Relaxed structures: Mn3FeCo2Ni6

Biaxial strain was applied to Mn3FeCo2Ni6 in the (001) plane. Positive strain is tensile. Indices refer to the conventional cell of the ordered crystal (Pmm2). The atoms and the rest of the lattice relaxed, so that the only stress is the imposed one.

Mn3FeCo2Ni6 (Pmm2), spin-polarized, relaxed in r2SCAN (doubtful):
{"group": "Pmm2", "cell": {"a": 3.431, "b": 5.205, "c": 7.748}, "sites": [["Co", "1a", 0, 0, 0.6683], ["Co", "1b", 0, 0.5, 0.3341], ["Fe", "1a", 0, 0, 0.9922], ["Mn", "1a", 0, 0, 0.3362], ["Mn", "1b", 0, 0.5, 0.006], ["Mn", "1b", 0, 0.5, 0.6623], ["Ni", "2h", 0.5, 0.2431, 0.8325], ["Ni", "2h", 0.5, 0.2495, 0.1677], ["Ni", "2h", 0.5, 0.2496, 0.5002]]}

Mn3FeCo2Ni6 (Pmm2), -2% biaxial strain in the (001) plane, spin-polarized, relaxed in PBEsol:
{"group": "Pmm2", "cell": {"a": 3.473, "b": 4.805, "c": 7.489}, "sites": [["Co", "1a", 0, 0, 0.6699], ["Co", "1b", 0, 0.5, 0.3327], ["Fe", "1a", 0, 0, 0.992], ["Mn", "1a", 0, 0, 0.336], ["Mn", "1b", 0, 0.5, 0.0082], ["Mn", "1b", 0, 0.5, 0.6612], ["Ni", "2h", 0.5, 0.2486, 0.8325], ["Ni", "2h", 0.5, 0.2497, 0.5001], ["Ni", "2h", 0.5, 0.2504, 0.1675]]}

Mn3FeCo2Ni6 (Pmm2), -2% biaxial strain in the (001) plane, spin-polarized, relaxed in r2SCAN (doubtful):
{"group": "Pmm2", "cell": {"a": 3.381, "b": 5.073, "c": 7.865}, "sites": [["Co", "1a", 0, 0, 0.6682], ["Co", "1b", 0, 0.5, 0.3341], ["Fe", "1a", 0, 0, 0.9933], ["Mn", "1a", 0, 0, 0.3359], ["Mn", "1b", 0, 0.5, 0.0049], ["Mn", "1b", 0, 0.5, 0.6629], ["Ni", "2h", 0.5, 0.2442, 0.8323], ["Ni", "2h", 0.5, 0.2497, 0.5004], ["Ni", "2h", 0.5, 0.25, 0.1677]]}

Mn3FeCo2Ni6 (Pmm2), -1% biaxial strain in the (001) plane, spin-polarized, relaxed in PBEsol:
{"group": "Pmm2", "cell": {"a": 3.509, "b": 4.854, "c": 7.442}, "sites": [["Co", "1a", 0, 0, 0.6698], ["Co", "1b", 0, 0.5, 0.3328], ["Fe", "1a", 0, 0, 0.9919], ["Mn", "1a", 0, 0, 0.3358], ["Mn", "1b", 0, 0.5, 0.0083], ["Mn", "1b", 0, 0.5, 0.6613], ["Ni", "2h", 0.5, 0.2482, 0.8325], ["Ni", "2h", 0.5, 0.2497, 0.5], ["Ni", "2h", 0.5, 0.2507, 0.1676]]}

Mn3FeCo2Ni6 (Pmm2), -1% biaxial strain in the (001) plane, spin-polarized, relaxed in r2SCAN (doubtful):
{"group": "Pmm2", "cell": {"a": 3.416, "b": 5.124, "c": 7.792}, "sites": [["Co", "1a", 0, 0, 0.6684], ["Co", "1b", 0, 0.5, 0.3341], ["Fe", "1a", 0, 0, 0.9924], ["Mn", "1a", 0, 0, 0.3361], ["Mn", "1b", 0, 0.5, 0.0056], ["Mn", "1b", 0, 0.5, 0.6626], ["Ni", "2h", 0.5, 0.2439, 0.8325], ["Ni", "2h", 0.5, 0.2497, 0.5003], ["Ni", "2h", 0.5, 0.2497, 0.1677]]}

Mn3FeCo2Ni6 (Pmm2), +1% biaxial strain in the (001) plane, spin-polarized, relaxed in PBEsol:
{"group": "Pmm2", "cell": {"a": 3.58, "b": 4.952, "c": 7.367}, "sites": [["Co", "1a", 0, 0, 0.6696], ["Co", "1b", 0, 0.5, 0.333], ["Fe", "1a", 0, 0, 0.9917], ["Mn", "1a", 0, 0, 0.3356], ["Mn", "1b", 0, 0.5, 0.0085], ["Mn", "1b", 0, 0.5, 0.6613], ["Ni", "2h", 0.5, 0.2471, 0.8325], ["Ni", "2h", 0.5, 0.2498, 0.4999], ["Ni", "2h", 0.5, 0.2512, 0.1677]]}

Mn3FeCo2Ni6 (Pmm2), +1% biaxial strain in the (001) plane, spin-polarized, relaxed in r2SCAN (doubtful):
{"group": "Pmm2", "cell": {"a": 3.485, "b": 5.228, "c": 7.687}, "sites": [["Co", "1a", 0, 0, 0.6687], ["Co", "1b", 0, 0.5, 0.3341], ["Fe", "1a", 0, 0, 0.9916], ["Mn", "1a", 0, 0, 0.3362], ["Mn", "1b", 0, 0.5, 0.0065], ["Mn", "1b", 0, 0.5, 0.6621], ["Ni", "2h", 0.5, 0.2428, 0.8324], ["Ni", "2h", 0.5, 0.2496, 0.1678], ["Ni", "2h", 0.5, 0.2496, 0.5002]]}

Mn3FeCo2Ni6 (Pmm2), +2% biaxial strain in the (001) plane, spin-polarized, relaxed in PBEsol:
{"group": "Pmm2", "cell": {"a": 3.615, "b": 5.001, "c": 7.338}, "sites": [["Co", "1a", 0, 0, 0.6696], ["Co", "1b", 0, 0.5, 0.3332], ["Fe", "1a", 0, 0, 0.9917], ["Mn", "1a", 0, 0, 0.3356], ["Mn", "1b", 0, 0.5, 0.0086], ["Mn", "1b", 0, 0.5, 0.6613], ["Ni", "2h", 0.5, 0.2464, 0.8325], ["Ni", "2h", 0.5, 0.2499, 0.4999], ["Ni", "2h", 0.5, 0.2515, 0.1677]]}

Mn3FeCo2Ni6 (Pmm2), +2% biaxial strain in the (001) plane, spin-polarized, relaxed in r2SCAN (doubtful):
{"group": "Pmm2", "cell": {"a": 3.519, "b": 5.28, "c": 7.646}, "sites": [["Co", "1a", 0, 0, 0.669], ["Co", "1b", 0, 0.5, 0.334], ["Fe", "1a", 0, 0, 0.9914], ["Mn", "1a", 0, 0, 0.3362], ["Mn", "1b", 0, 0.5, 0.0068], ["Mn", "1b", 0, 0.5, 0.6618], ["Ni", "2h", 0.5, 0.242, 0.8323], ["Ni", "2h", 0.5, 0.2496, 0.5002], ["Ni", "2h", 0.5, 0.2496, 0.1679]]}

Mn3FeCo2Ni6 (Pmm2), +2% biaxial strain in the (001) plane, other dimensions held, spin-polarized, relaxed in PBEsol:
{"group": "Pmm2", "cell": {"a": 3.615, "b": 5.001, "c": 7.402}, "sites": [["Co", "1a", 0, 0, 0.6699], ["Co", "1b", 0, 0.5, 0.3332], ["Fe", "1a", 0, 0, 0.9912], ["Mn", "1a", 0, 0, 0.3358], ["Mn", "1b", 0, 0.5, 0.0088], ["Mn", "1b", 0, 0.5, 0.6609], ["Ni", "2h", 0.5, 0.2465, 0.8324], ["Ni", "2h", 0.5, 0.2499, 0.4999], ["Ni", "2h", 0.5, 0.2513, 0.1678]]}

Mn3FeCo2Ni6 (Pmm2), +2% biaxial strain in the (001) plane, other dimensions held, spin-polarized, relaxed in r2SCAN (doubtful):
{"group": "Pmm2", "cell": {"a": 3.519, "b": 5.28, "c": 7.724}, "sites": [["Co", "1a", 0, 0, 0.6688], ["Co", "1b", 0, 0.5, 0.334], ["Fe", "1a", 0, 0, 0.9915], ["Mn", "1a", 0, 0, 0.3362], ["Mn", "1b", 0, 0.5, 0.0067], ["Mn", "1b", 0, 0.5, 0.662], ["Ni", "2h", 0.5, 0.2418, 0.8323], ["Ni", "2h", 0.5, 0.2495, 0.5002], ["Ni", "2h", 0.5, 0.2496, 0.1679]]}
